Relaxed structures: Al2O3

A uniaxial stress strained Al2O3 along [100]. Positive strain is tensile. The atoms and the rest of the lattice relaxed, so that the only stress is the imposed one.

Al2O3 (C2/m), relaxed in HSE06 (VASP):
{"group": "C2/m", "cell": {"a": 11.801, "b": 2.91, "c": 5.616, "beta": 104.07}, "sites": [["Al", "4i", 0.0903, 0, 0.2957], ["Al", "4i", 0.158, 0.5, 0.8173], ["O", "4i", 0.0049, 0.5, 0.2426], ["O", "4i", 0.1603, 0, 0.6091], ["O", "4i", 0.1736, 0, 0.0673]]}

Al2O3 (C2/m), relaxed in BEEF-vdW (VASP):
{"group": "C2/m", "cell": {"a": 11.934, "b": 2.946, "c": 5.678, "beta": 104.05}, "sites": [["Al", "4i", 0.0901, 0, 0.2953], ["Al", "4i", 0.1578, 0.5, 0.8164], ["O", "4i", 0.005, 0.5, 0.2425], ["O", "4i", 0.1599, 0, 0.6087], ["O", "4i", 0.1737, 0, 0.0678]]}

Al2O3 (C2/m), +1.2% uniaxial strain along [100], relaxed in HSE06 (VASP):
{"group": "C2/m", "cell": {"a": 11.942, "b": 2.901, "c": 5.596, "beta": 104.07}, "sites": [["Al", "4i", 0.0893, 0, 0.294], ["Al", "4i", 0.1579, 0.5, 0.8172], ["O", "4i", 0.0041, 0.5, 0.2412], ["O", "4i", 0.1593, 0, 0.6081], ["O", "4i", 0.174, 0, 0.0685]]}

Al2O3 (C2/m), +1.2% uniaxial strain along [100], relaxed in PBEsol (VASP):
{"group": "C2/m", "cell": {"a": 11.951, "b": 2.913, "c": 5.615, "beta": 104.06}, "sites": [["Al", "4i", 0.0897, 0, 0.2944], ["Al", "4i", 0.158, 0.5, 0.8172], ["O", "4i", 0.004, 0.5, 0.2415], ["O", "4i", 0.1605, 0, 0.6085], ["O", "4i", 0.1738, 0, 0.0672]]}

Al2O3 (C2/m), +1.2% uniaxial strain along [100], relaxed in r2SCAN (VASP):
{"group": "C2/m", "cell": {"a": 11.938, "b": 2.9, "c": 5.599, "beta": 104.06}, "sites": [["Al", "4i", 0.0895, 0, 0.294], ["Al", "4i", 0.158, 0.5, 0.8172], ["O", "4i", 0.004, 0.5, 0.2414], ["O", "4i", 0.1597, 0, 0.6079], ["O", "4i", 0.1739, 0, 0.068]]}

Al2O3 (C2/m), +1.2% uniaxial strain along [100], relaxed in BEEF-vdW (VASP):
{"group": "C2/m", "cell": {"a": 12.077, "b": 2.937, "c": 5.659, "beta": 104.05}, "sites": [["Al", "4i", 0.0891, 0, 0.2938], ["Al", "4i", 0.1577, 0.5, 0.8163], ["O", "4i", 0.0044, 0.5, 0.2413], ["O", "4i", 0.1589, 0, 0.6078], ["O", "4i", 0.1741, 0, 0.0688]]}

Al2O3 (C2/m), +2.4% uniaxial strain along [100], relaxed in HSE06 (VASP):
{"group": "C2/m", "cell": {"a": 12.084, "b": 2.892, "c": 5.577, "beta": 104.09}, "sites": [["Al", "4i", 0.0884, 0, 0.2925], ["Al", "4i", 0.1578, 0.5, 0.8172], ["O", "4i", 0.0035, 0.5, 0.2401], ["O", "4i", 0.1584, 0, 0.6072], ["O", "4i", 0.1743, 0, 0.0695]]}

Al2O3 (C2/m), +2.4% uniaxial strain along [100], relaxed in PBEsol (VASP):
{"group": "C2/m", "cell": {"a": 12.093, "b": 2.904, "c": 5.595, "beta": 104.06}, "sites": [["Al", "4i", 0.0886, 0, 0.2928], ["Al", "4i", 0.158, 0.5, 0.8171], ["O", "4i", 0.0032, 0.5, 0.2402], ["O", "4i", 0.1595, 0, 0.6074], ["O", "4i", 0.1743, 0, 0.0684]]}

Al2O3 (C2/m), +2.4% uniaxial strain along [100], relaxed in BEEF-vdW (VASP):
{"group": "C2/m", "cell": {"a": 12.221, "b": 2.928, "c": 5.64, "beta": 104.05}, "sites": [["Al", "4i", 0.0883, 0, 0.2924], ["Al", "4i", 0.1575, 0.5, 0.8164], ["O", "4i", 0.0038, 0.5, 0.2404], ["O", "4i", 0.1581, 0, 0.607], ["O", "4i", 0.1744, 0, 0.0697]]}

Al2O3 (C2/m), +3.6% uniaxial strain along [100], relaxed in HSE06 (VASP):
{"group": "C2/m", "cell": {"a": 12.226, "b": 2.883, "c": 5.56, "beta": 104.11}, "sites": [["Al", "4i", 0.0877, 0, 0.2912], ["Al", "4i", 0.1575, 0.5, 0.8174], ["O", "4i", 0.003, 0.5, 0.2393], ["O", "4i", 0.1576, 0, 0.6065], ["O", "4i", 0.1745, 0, 0.0702]]}

Al2O3 (C2/m), +3.6% uniaxial strain along [100], relaxed in PBEsol (VASP):
{"group": "C2/m", "cell": {"a": 12.234, "b": 2.896, "c": 5.577, "beta": 104.08}, "sites": [["Al", "4i", 0.0878, 0, 0.2912], ["Al", "4i", 0.1578, 0.5, 0.8171], ["O", "4i", 0.0025, 0.5, 0.2392], ["O", "4i", 0.1586, 0, 0.6065], ["O", "4i", 0.1746, 0, 0.0694]]}

Al2O3 (C2/m), +3.6% uniaxial strain along [100], relaxed in r2SCAN (VASP):
{"group": "C2/m", "cell": {"a": 12.221, "b": 2.883, "c": 5.563, "beta": 104.09}, "sites": [["Al", "4i", 0.0878, 0, 0.2912], ["Al", "4i", 0.1577, 0.5, 0.8173], ["O", "4i", 0.0028, 0.5, 0.2394], ["O", "4i", 0.1579, 0, 0.6062], ["O", "4i", 0.1745, 0, 0.0699]]}

Al2O3 (C2/m), +3.6% uniaxial strain along [100], relaxed in BEEF-vdW (VASP):
{"group": "C2/m", "cell": {"a": 12.364, "b": 2.92, "c": 5.624, "beta": 104.07}, "sites": [["Al", "4i", 0.0877, 0, 0.2912], ["Al", "4i", 0.1572, 0.5, 0.8167], ["O", "4i", 0.0034, 0.5, 0.2397], ["O", "4i", 0.1573, 0, 0.6064], ["O", "4i", 0.1744, 0, 0.0703]]}

Al2O3 (C2/m), +3.6% uniaxial strain along [100], other dimensions held, relaxed in HSE06 (VASP):
{"group": "C2/m", "cell": {"a": 12.226, "b": 2.91, "c": 5.628, "beta": 104.56}, "sites": [["Al", "4i", 0.0885, 0, 0.292], ["Al", "4i", 0.1569, 0.5, 0.8175], ["O", "4i", 0.0042, 0.5, 0.2393], ["O", "4i", 0.1565, 0, 0.608], ["O", "4i", 0.1746, 0, 0.0705]]}

Al2O3 (C2/m), +3.6% uniaxial strain along [100], other dimensions held, relaxed in PBEsol (VASP):
{"group": "C2/m", "cell": {"a": 12.234, "b": 2.921, "c": 5.649, "beta": 104.56}, "sites": [["Al", "4i", 0.0887, 0, 0.2921], ["Al", "4i", 0.1571, 0.5, 0.8174], ["O", "4i", 0.0039, 0.5, 0.2393], ["O", "4i", 0.1574, 0, 0.6082], ["O", "4i", 0.1746, 0, 0.0695]]}

Al2O3 (C2/m), +3.6% uniaxial strain along [100], other dimensions held, relaxed in r2SCAN (VASP):
{"group": "C2/m", "cell": {"a": 12.221, "b": 2.909, "c": 5.631, "beta": 104.55}, "sites": [["Al", "4i", 0.0886, 0, 0.292], ["Al", "4i", 0.157, 0.5, 0.8175], ["O", "4i", 0.004, 0.5, 0.2394], ["O", "4i", 0.1568, 0, 0.6078], ["O", "4i", 0.1745, 0, 0.0702]]}

Al2O3 (C2/m), +3.6% uniaxial strain along [100], other dimensions held, relaxed in BEEF-vdW (VASP):
{"group": "C2/m", "cell": {"a": 12.364, "b": 2.946, "c": 5.69, "beta": 104.53}, "sites": [["Al", "4i", 0.0884, 0, 0.2919], ["Al", "4i", 0.1566, 0.5, 0.8167], ["O", "4i", 0.0046, 0.5, 0.2396], ["O", "4i", 0.1562, 0, 0.6079], ["O", "4i", 0.1745, 0, 0.0707]]}
